Relaxed structures: CaYPd6

One point defect at a time was put into CaYPd6: Ca interstitial; Y interstitial; H interstitial. The perfect cell has 24 atoms. Its lattice was held, and the atoms relaxed.

A neutral Ca interstitial in CaYPd6 (P-6m2), 24-atom cell, relaxed in r2SCAN:
25
Lattice="2.9265 5.0689 4.6645 -5.8531 0 4.6645 2.9265 -5.0689 4.6645" pbc="T T T"
Pd 0.052 -1.571 2.548
Pd 1.025 0.989 2.921
Pd -3.163 -0.377 4.299
Pd -1.396 -2.418 4.846
Pd 1.359 -2.288 4.818
Pd 2.871 0.349 4.844
Pd 1.609 2.791 4.755
Ca -0.25 0.189 5.033
Ca 2.956 -4.625 5.082
Pd -3.013 1.486 5.886
Y 0.326 3.455 6.884
Y 2.817 -1.446 7.016
Y -2.964 -1.317 7.08
Pd -1.465 -3.863 7.184
Pd 1.25 -3.922 7.222
Pd -0.003 -1.516 7.184
Pd 1.625 1.041 7.188
Pd 4.4 1.032 7.253
Ca -2.738 3.588 7.399
Pd -1.123 1.045 7.518
Pd -1.636 -2.006 9.316
Pd 1.669 -2.157 9.355
Pd 3.017 0.291 9.496
Ca 0.143 0.224 9.599
Pd -1.514 2.578 9.701

A neutral Ca interstitial in CaYPd6 (P-6m2), 24-atom cell, relaxed in PBEsol:
25
Lattice="2.8973 5.0183 4.6246 -5.7946 0 4.6246 2.8973 -5.0183 4.6246" pbc="T T T"
Pd 0.02 -1.57 2.501
Pd 0.971 0.923 2.959
Pd -3.072 -0.259 4.305
Pd 1.585 2.745 4.739
Pd -1.4 -2.401 4.771
Pd 1.346 -2.264 4.752
Pd 2.875 0.351 4.81
Ca 2.949 -4.574 5.04
Ca -0.265 0.171 5.021
Pd -3.036 1.549 5.974
Y 0.264 3.425 6.845
Y 2.824 -1.461 6.944
Y -2.94 -1.292 7.002
Pd 1.245 -3.897 7.102
Pd -1.44 -3.822 7.084
Pd 0.022 -1.514 7.101
Pd 1.606 1.012 7.114
Pd 4.354 1.049 7.169
Ca -2.717 3.633 7.391
Pd -1.096 1.004 7.467
Pd -1.614 -2.008 9.18
Pd 1.634 -2.196 9.257
Pd 2.99 0.264 9.385
Ca 0.149 0.177 9.52
Pd -1.459 2.589 9.584

A neutral Y interstitial in CaYPd6 (P-6m2), 24-atom cell, relaxed in r2SCAN:
25
Lattice="2.9265 5.0689 4.6645 -5.8531 0 4.6645 2.9265 -5.0689 4.6645" pbc="T T T"
Pd 0.046 -1.537 2.57
Pd 1.094 1.035 2.862
Pd -3.204 -0.475 4.269
Pd 1.608 2.835 4.731
Pd 1.365 -2.286 4.834
Pd 2.834 0.34 4.847
Pd -1.374 -2.41 4.874
Ca -0.225 0.21 5.02
Y 2.943 -4.616 5.093
Pd -2.94 1.425 5.751
Y 0.324 3.412 6.869
Y 2.809 -1.416 7.022
Y -2.965 -1.339 7.084
Pd -1.462 -3.865 7.232
Pd -0.012 -1.509 7.196
Pd 1.626 1.056 7.21
Pd 1.258 -3.931 7.265
Pd 4.409 1.034 7.286
Ca -2.745 3.518 7.317
Pd -1.163 1.021 7.53
Pd 1.677 -2.1 9.337
Pd -1.63 -1.995 9.358
Pd 3.022 0.314 9.529
Ca 0.137 0.272 9.616
Pd -1.582 2.557 9.722

A neutral Y interstitial in CaYPd6 (P-6m2), 24-atom cell, relaxed in PBEsol:
25
Lattice="2.8973 5.0183 4.6246 -5.7946 0 4.6246 2.8973 -5.0183 4.6246" pbc="T T T"
Pd 0.018 -1.525 2.539
Pd 1.066 1.003 2.871
Pd -3.12 -0.425 4.247
Pd 1.592 2.8 4.71
Pd -1.368 -2.396 4.821
Pd 1.352 -2.261 4.781
Pd 2.819 0.345 4.823
Y 2.933 -4.575 5.045
Ca -0.237 0.208 4.99
Pd -2.931 1.445 5.761
Y 0.273 3.368 6.811
Y 2.806 -1.418 6.953
Y -2.943 -1.318 7.016
Pd 0.002 -1.498 7.118
Pd 1.255 -3.9 7.167
Pd -1.437 -3.824 7.158
Pd 1.6 1.033 7.151
Pd 4.358 1.044 7.214
Ca -2.724 3.518 7.276
Pd -1.149 0.987 7.485
Pd 1.654 -2.101 9.232
Pd -1.613 -1.975 9.245
Pd 2.995 0.298 9.433
Ca 0.138 0.247 9.548
Pd -1.543 2.556 9.624

A neutral H interstitial in CaYPd6 (P-6m2), 24-atom cell, relaxed in r2SCAN:
{"group": "R32", "cell": {"a": 10.138, "c": 13.994}, "sites": [["Ca", "9e", 0, 0.3338, 0.5], ["H", "3b", 0, 0, 0.5], ["Pd", "9d", 0, 0.5054, 0], ["Pd", "9e", 0, 0.8227, 0.5], ["Pd", "18f", 0, 0.828, 0.8341], ["Pd", "18f", 0.0002, 0.5056, 0.6662], ["Y", "3a", 0, 0, 0], ["Y", "6c", 0, 0, 0.3289]]}

A neutral H interstitial in CaYPd6 (P-6m2), 24-atom cell, relaxed in PBEsol:
{"group": "R32", "cell": {"a": 10.037, "c": 13.874}, "sites": [["Ca", "9d", 0, 0.3337, 0], ["H", "3a", 0, 0, 0], ["Pd", "9d", 0, 0.8218, 0], ["Pd", "9e", 0, 0.5053, 0.5], ["Pd", "18f", 0.0002, 0.5057, 0.1662], ["Pd", "18f", 0.0003, 0.8285, 0.3339], ["Y", "3b", 0, 0, 0.5], ["Y", "6c", 0, 0, 0.1704]]}

A neutral H interstitial in CaYPd6 (P-6m2), 24-atom cell, relaxed in r2SCAN+SOC:
{"group": "R32", "cell": {"a": 10.137, "c": 13.994}, "sites": [["Ca", "9d", 0, 0.3338, 0], ["H", "3a", 0, 0, 0], ["Pd", "9d", 0, 0.8227, 0], ["Pd", "9e", 0, 0.5055, 0.5], ["Pd", "18f", 0.0001, 0.828, 0.3341], ["Pd", "18f", 0.0002, 0.5056, 0.1662], ["Y", "3b", 0, 0, 0.5], ["Y", "6c", 0, 0, 0.1711]]}
